Relaxed structures: Ge2SSe3

In a sheet of Ge2SSe3, every Ge atom was replaced by Ti, Hf or Pt. Each began in the structure of Ge2SSe3, and the atoms and the in-plane lattice relaxed within its symmetry.

A sheet of Ti2SSe3, relaxed in PBEsol (Quantum ESPRESSO):
6
Lattice="-5.9653 0 0 0 -3.4312 0 0 0 16.1367" pbc="T T F"
Se -1.001 -1.716 6.498
S -3.975 0 6.695
Ti -3.003 -1.716 8.036
Ti -5.945 0 8.049
Se -4.976 -1.716 9.641
Se -1.978 0 9.624

A sheet of Hf2SSe3, relaxed in PBEsol (Quantum ESPRESSO):
6
Lattice="-6.3716 0 0 0 -3.6814 0 0 0 16.2639" pbc="T T F"
Se -1.064 -1.841 6.536
S -4.244 0 6.736
Hf -3.201 -1.841 8.112
Hf -6.358 0 8.119
Se -5.318 -1.841 9.718
Se -2.116 0 9.709

A sheet of Pt2SSe3, held on the lattice of Ge2SSe3, relaxed in PBEsol (Quantum ESPRESSO):
6
Lattice="-6.1227 0 0 0 -3.5059 0 0 0 16.042" pbc="T T F"
Se -1.024 -1.753 6.62
S -4.093 0 6.779
Pt -3.084 -1.753 8.016
Pt -6.1 0 8.025
Se -2.03 0 9.385
Se -5.099 -1.753 9.451
